Relaxed structures: Cd5HgSe5Te

In Cd5HgSe5Te, one Cd atom in 15 (site 4 of 5) was replaced by Li or Ag. All runs used one cell of 36 atoms, in which the atoms and the lattice relaxed.

Li substituting for Cd (site 4 of 5) in Cd5HgSe5Te (P3m1), 1 in 15, relaxed in PBEsol (GPAW) (doubtful):
{"group": "P31m", "cell": {"a": 7.491, "c": 21.339}, "sites": [["Cd", "1a", 0, 0, 0.4946], ["Cd", "1a", 0, 0, 0.8257], ["Cd", "2b", "1/3", "2/3", 0.1757], ["Cd", "2b", "1/3", "2/3", 0.4949], ["Cd", "2b", "1/3", "2/3", 0.8253], ["Cd", "3c", 0, 0.3283, 0.0137], ["Cd", "3c", 0, 0.334, 0.33], ["Hg", "3c", 0, 0.3331, 0.6595], ["Li", "1a", 0, 0, 0.1724], ["Se", "1a", 0, 0, 0.053], ["Se", "1a", 0, 0, 0.3722], ["Se", "1a", 0, 0, 0.7032], ["Se", "2b", "1/3", "2/3", 0.0498], ["Se", "2b", "1/3", "2/3", 0.3724], ["Se", "2b", "1/3", "2/3", 0.703], ["Se", "3c", 0, 0.3259, 0.2084], ["Se", "3c", 0, 0.3332, 0.5357], ["Te", "3c", 0, 0.3336, 0.8798]]}

Ag substituting for Cd (site 4 of 5) in Cd5HgSe5Te (P3m1), 1 in 15, relaxed in PBEsol (GPAW):
{"group": "P31m", "cell": {"a": 7.498, "c": 21.39}, "sites": [["Ag", "1a", 0, 0, 0.1753], ["Cd", "1a", 0, 0, 0.4945], ["Cd", "1a", 0, 0, 0.8252], ["Cd", "2b", "1/3", "2/3", 0.174], ["Cd", "2b", "1/3", "2/3", 0.4957], ["Cd", "2b", "1/3", "2/3", 0.8246], ["Cd", "3c", 0, 0.6655, 0.3318], ["Cd", "3c", 0, 0.671, 0.0124], ["Hg", "3c", 0, 0.6672, 0.6594], ["Se", "1a", 0, 0, 0.0515], ["Se", "1a", 0, 0, 0.3723], ["Se", "1a", 0, 0, 0.7031], ["Se", "2b", "1/3", "2/3", 0.049], ["Se", "2b", "1/3", "2/3", 0.3733], ["Se", "2b", "1/3", "2/3", 0.7026], ["Se", "3c", 0, 0.6672, 0.5359], ["Se", "3c", 0, 0.6695, 0.2097], ["Te", "3c", 0, 0.6661, 0.879]]}
